Relaxed structures: InGa3P2Sb2

Biaxial strain was applied to InGa3P2Sb2 in the (0001) plane. Positive strain is tensile. Indices refer to the conventional cell of the ordered crystal (P3m1). The atoms and the rest of the lattice relaxed, so that the only stress is the imposed one.

InGa3P2Sb2 (P3m1), relaxed in r2SCAN+SOC:
{"group": "P3m1", "cell": {"a": 4.167, "c": 13.749}, "sites": [["Ga", "1b", "1/3", "2/3", 0.0011], ["Ga", "1c", "2/3", "1/3", 0.2646], ["Ga", "1c", "2/3", "1/3", 0.7368], ["In", "1b", "1/3", "2/3", 0.4999], ["P", "1b", "1/3", "2/3", 0.687], ["P", "1c", "2/3", "1/3", 0.4365], ["Sb", "1b", "1/3", "2/3", 0.1933], ["Sb", "1c", "2/3", "1/3", 0.9308]]}

InGa3P2Sb2 (P3m1), -1.5% biaxial strain in the (0001) plane, relaxed in r2SCAN:
{"group": "P3m1", "cell": {"a": 4.106, "c": 13.834}, "sites": [["Ga", "1b", "1/3", "2/3", 0.002], ["Ga", "1c", "2/3", "1/3", 0.2653], ["Ga", "1c", "2/3", "1/3", 0.7374], ["In", "1b", "1/3", "2/3", 0.5008], ["P", "1b", "1/3", "2/3", 0.6867], ["P", "1c", "2/3", "1/3", 0.4357], ["Sb", "1b", "1/3", "2/3", 0.1924], ["Sb", "1c", "2/3", "1/3", 0.9298]]}

InGa3P2Sb2 (P3m1), -1.5% biaxial strain in the (0001) plane, relaxed in PBEsol:
{"group": "P3m1", "cell": {"a": 4.089, "c": 13.787}, "sites": [["Ga", "1b", "1/3", "2/3", 0.002], ["Ga", "1c", "2/3", "1/3", 0.2657], ["Ga", "1c", "2/3", "1/3", 0.7367], ["In", "1b", "1/3", "2/3", 0.5012], ["P", "1b", "1/3", "2/3", 0.6868], ["P", "1c", "2/3", "1/3", 0.4362], ["Sb", "1b", "1/3", "2/3", 0.1923], ["Sb", "1c", "2/3", "1/3", 0.9292]]}

InGa3P2Sb2 (P3m1), -1.5% biaxial strain in the (0001) plane, relaxed in r2SCAN+SOC:
{"group": "P3m1", "cell": {"a": 4.105, "c": 13.834}, "sites": [["Ga", "1b", "1/3", "2/3", 0.002], ["Ga", "1c", "2/3", "1/3", 0.2654], ["Ga", "1c", "2/3", "1/3", 0.7373], ["In", "1b", "1/3", "2/3", 0.5009], ["P", "1b", "1/3", "2/3", 0.6867], ["P", "1c", "2/3", "1/3", 0.4357], ["Sb", "1b", "1/3", "2/3", 0.1924], ["Sb", "1c", "2/3", "1/3", 0.9297]]}

InGa3P2Sb2 (P3m1), -1.5% biaxial strain in the (0001) plane, relaxed in HSE06:
{"group": "P3m1", "cell": {"a": 4.109, "c": 13.837}, "sites": [["Ga", "1b", "1/3", "2/3", 0.0019], ["Ga", "1c", "2/3", "1/3", 0.2653], ["Ga", "1c", "2/3", "1/3", 0.7373], ["In", "1b", "1/3", "2/3", 0.5007], ["P", "1b", "1/3", "2/3", 0.6863], ["P", "1c", "2/3", "1/3", 0.4362], ["Sb", "1b", "1/3", "2/3", 0.1925], ["Sb", "1c", "2/3", "1/3", 0.9297]]}

InGa3P2Sb2 (P3m1), +1.5% biaxial strain in the (0001) plane, relaxed in r2SCAN:
{"group": "P3m1", "cell": {"a": 4.231, "c": 13.672}, "sites": [["Ga", "1b", "1/3", "2/3", 0.0002], ["Ga", "1c", "2/3", "1/3", 0.2639], ["Ga", "1c", "2/3", "1/3", 0.7365], ["In", "1b", "1/3", "2/3", 0.4989], ["P", "1b", "1/3", "2/3", 0.6874], ["P", "1c", "2/3", "1/3", 0.4372], ["Sb", "1b", "1/3", "2/3", 0.1941], ["Sb", "1c", "2/3", "1/3", 0.9318]]}

InGa3P2Sb2 (P3m1), +1.5% biaxial strain in the (0001) plane, relaxed in PBEsol:
{"group": "P3m1", "cell": {"a": 4.214, "c": 13.607}, "sites": [["Ga", "1b", "1/3", "2/3", 0.0001], ["Ga", "1c", "2/3", "1/3", 0.2642], ["Ga", "1c", "2/3", "1/3", 0.7357], ["In", "1b", "1/3", "2/3", 0.4992], ["P", "1b", "1/3", "2/3", 0.6877], ["P", "1c", "2/3", "1/3", 0.4379], ["Sb", "1b", "1/3", "2/3", 0.1941], ["Sb", "1c", "2/3", "1/3", 0.9313]]}

InGa3P2Sb2 (P3m1), +1.5% biaxial strain in the (0001) plane, relaxed in r2SCAN+SOC:
{"group": "P3m1", "cell": {"a": 4.23, "c": 13.671}, "sites": [["Ga", "1b", "1/3", "2/3", 0.0002], ["Ga", "1c", "2/3", "1/3", 0.264], ["Ga", "1c", "2/3", "1/3", 0.7364], ["In", "1b", "1/3", "2/3", 0.499], ["P", "1b", "1/3", "2/3", 0.6874], ["P", "1c", "2/3", "1/3", 0.4373], ["Sb", "1b", "1/3", "2/3", 0.194], ["Sb", "1c", "2/3", "1/3", 0.9317]]}

InGa3P2Sb2 (P3m1), +1.5% biaxial strain in the (0001) plane, relaxed in HSE06:
{"group": "P3m1", "cell": {"a": 4.234, "c": 13.67}, "sites": [["Ga", "1b", "1/3", "2/3", 0.0002], ["Ga", "1c", "2/3", "1/3", 0.2639], ["Ga", "1c", "2/3", "1/3", 0.7364], ["In", "1b", "1/3", "2/3", 0.4988], ["P", "1b", "1/3", "2/3", 0.687], ["P", "1c", "2/3", "1/3", 0.4378], ["Sb", "1b", "1/3", "2/3", 0.1942], ["Sb", "1c", "2/3", "1/3", 0.9317]]}

InGa3P2Sb2 (P3m1), +3% biaxial strain in the (0001) plane, relaxed in r2SCAN:
{"group": "P3m1", "cell": {"a": 4.293, "c": 13.6}, "sites": [["Ga", "1b", "1/3", "2/3", 0.9994], ["Ga", "1c", "2/3", "1/3", 0.2633], ["Ga", "1c", "2/3", "1/3", 0.7361], ["In", "1b", "1/3", "2/3", 0.4982], ["P", "1b", "1/3", "2/3", 0.6877], ["P", "1c", "2/3", "1/3", 0.4379], ["Sb", "1b", "1/3", "2/3", 0.1948], ["Sb", "1c", "2/3", "1/3", 0.9326]]}

InGa3P2Sb2 (P3m1), +3% biaxial strain in the (0001) plane, relaxed in PBEsol:
{"group": "P3m1", "cell": {"a": 4.276, "c": 13.526}, "sites": [["Ga", "1b", "1/3", "2/3", 0.9991], ["Ga", "1c", "2/3", "1/3", 0.2636], ["Ga", "1c", "2/3", "1/3", 0.7351], ["In", "1b", "1/3", "2/3", 0.4984], ["P", "1b", "1/3", "2/3", 0.6881], ["P", "1c", "2/3", "1/3", 0.4387], ["Sb", "1b", "1/3", "2/3", 0.1948], ["Sb", "1c", "2/3", "1/3", 0.9321]]}

InGa3P2Sb2 (P3m1), +3% biaxial strain in the (0001) plane, relaxed in r2SCAN+SOC:
{"group": "P3m1", "cell": {"a": 4.292, "c": 13.598}, "sites": [["Ga", "1b", "1/3", "2/3", 0.9994], ["Ga", "1c", "2/3", "1/3", 0.2634], ["Ga", "1c", "2/3", "1/3", 0.736], ["In", "1b", "1/3", "2/3", 0.4982], ["P", "1b", "1/3", "2/3", 0.6877], ["P", "1c", "2/3", "1/3", 0.438], ["Sb", "1b", "1/3", "2/3", 0.1948], ["Sb", "1c", "2/3", "1/3", 0.9326]]}

InGa3P2Sb2 (P3m1), +3% biaxial strain in the (0001) plane, relaxed in HSE06:
{"group": "P3m1", "cell": {"a": 4.297, "c": 13.596}, "sites": [["Ga", "1b", "1/3", "2/3", 0.9993], ["Ga", "1c", "2/3", "1/3", 0.2633], ["Ga", "1c", "2/3", "1/3", 0.7359], ["In", "1b", "1/3", "2/3", 0.498], ["P", "1b", "1/3", "2/3", 0.6874], ["P", "1c", "2/3", "1/3", 0.4385], ["Sb", "1b", "1/3", "2/3", 0.1949], ["Sb", "1c", "2/3", "1/3", 0.9326]]}

InGa3P2Sb2 (P3m1), +3% biaxial strain in the (0001) plane, other dimensions held, relaxed in r2SCAN:
{"group": "P3m1", "cell": {"a": 4.293, "c": 13.75}, "sites": [["Ga", "1b", "1/3", "2/3", 0], ["Ga", "1c", "2/3", "1/3", 0.2637], ["Ga", "1c", "2/3", "1/3", 0.7365], ["In", "1b", "1/3", "2/3", 0.4984], ["P", "1b", "1/3", "2/3", 0.6871], ["P", "1c", "2/3", "1/3", 0.4374], ["Sb", "1b", "1/3", "2/3", 0.1946], ["Sb", "1c", "2/3", "1/3", 0.9324]]}

InGa3P2Sb2 (P3m1), +3% biaxial strain in the (0001) plane, other dimensions held, relaxed in PBEsol:
{"group": "P3m1", "cell": {"a": 4.276, "c": 13.694}, "sites": [["Ga", "1b", "1/3", "2/3", 0.9998], ["Ga", "1c", "2/3", "1/3", 0.264], ["Ga", "1c", "2/3", "1/3", 0.7357], ["In", "1b", "1/3", "2/3", 0.4986], ["P", "1b", "1/3", "2/3", 0.6873], ["P", "1c", "2/3", "1/3", 0.438], ["Sb", "1b", "1/3", "2/3", 0.1946], ["Sb", "1c", "2/3", "1/3", 0.9319]]}

InGa3P2Sb2 (P3m1), +3% biaxial strain in the (0001) plane, other dimensions held, relaxed in r2SCAN+SOC:
{"group": "P3m1", "cell": {"a": 4.292, "c": 13.749}, "sites": [["Ga", "1b", "1/3", "2/3", 0], ["Ga", "1c", "2/3", "1/3", 0.2638], ["Ga", "1c", "2/3", "1/3", 0.7364], ["In", "1b", "1/3", "2/3", 0.4985], ["P", "1b", "1/3", "2/3", 0.6871], ["P", "1c", "2/3", "1/3", 0.4374], ["Sb", "1b", "1/3", "2/3", 0.1946], ["Sb", "1c", "2/3", "1/3", 0.9323]]}

InGa3P2Sb2 (P3m1), +3% biaxial strain in the (0001) plane, other dimensions held, relaxed in HSE06:
{"group": "P3m1", "cell": {"a": 4.297, "c": 13.751}, "sites": [["Ga", "1b", "1/3", "2/3", 0.9999], ["Ga", "1c", "2/3", "1/3", 0.2637], ["Ga", "1c", "2/3", "1/3", 0.7364], ["In", "1b", "1/3", "2/3", 0.4983], ["P", "1b", "1/3", "2/3", 0.6867], ["P", "1c", "2/3", "1/3", 0.4379], ["Sb", "1b", "1/3", "2/3", 0.1947], ["Sb", "1c", "2/3", "1/3", 0.9324]]}
